Relaxed structures: GaF3

One point defect at a time was put into GaF3: Ga vacancy; Cu interstitial. The perfect cell has 32 atoms. Its lattice was held, and the atoms relaxed.

A neutral Ga vacancy in GaF3 (R-3c), 32-atom cell, spin-polarized, relaxed in PBE:
31
Lattice="-5.1148 2.953 -4.4182 5.1148 2.953 -4.4182 0 -5.906 -4.4182" pbc="T T T"
F 0.892 -0.687 -11.845
Ga 2.475 -1.332 -10.949
F -1.172 -1.849 -9.963
F -0.909 1.73 -9.99
F 2.029 0.056 -9.693
Ga -2.486 1.37 -8.974
Ga 2.605 1.557 -8.697
F 3.436 -3.463 -7.901
F -1.497 0.208 -7.81
F -2.011 2.842 -7.843
F -1.614 -3.145 -7.696
F -4.313 -1.529 -7.689
F 0.501 -1.516 -7.739
F 3.639 0.378 -7.577
F 1.025 1.246 -7.633
Ga -4.966 -0.032 -6.626
Ga 0.001 -0.027 -6.626
F 2.041 -3.015 -5.675
F 1.582 -0.339 -5.58
F -3.544 2.953 -5.649
F 1.388 3.288 -5.576
F -1.147 -4.595 -5.451
F -0.998 -1.181 -5.454
F -0.597 1.433 -5.527
F -3.501 -0.222 -5.437
Ga -0.097 2.928 -4.426
F 1.079 -1.947 -3.508
F -2.115 0.153 -3.26
F 0.858 1.65 -3.347
Ga 2.444 1.332 -2.325
F -0.135 -1.247 -1.339

A neutral Cu interstitial in GaF3 (R-3c), 32-atom cell, spin-polarized, relaxed in PBE:
{"group": "R3", "cell": {"a": 10.23, "c": 13.255}, "sites": [["Cu", "3a", 0, 0, 0.2486], ["F", "9b", 0, 0.816, 0.7483], ["F", "9b", 0, 0.2012, 0.2483], ["F", "9b", 0, 0.6921, 0.2483], ["F", "9b", 0.0247, 0.1654, 0.9178], ["F", "9b", 0.0288, 0.8609, 0.4112], ["F", "9b", 0.0293, 0.3626, 0.415], ["F", "9b", 0.1654, 0.0246, 0.5788], ["F", "9b", 0.1679, 0.1391, 0.0854], ["Ga", "3a", 0, 0, 0.0001], ["Ga", "3a", 0, 0, 0.4966], ["Ga", "9b", 0.0092, 0.5058, 0.4977], ["Ga", "9b", 0.1701, 0.8275, 0.3322]]}
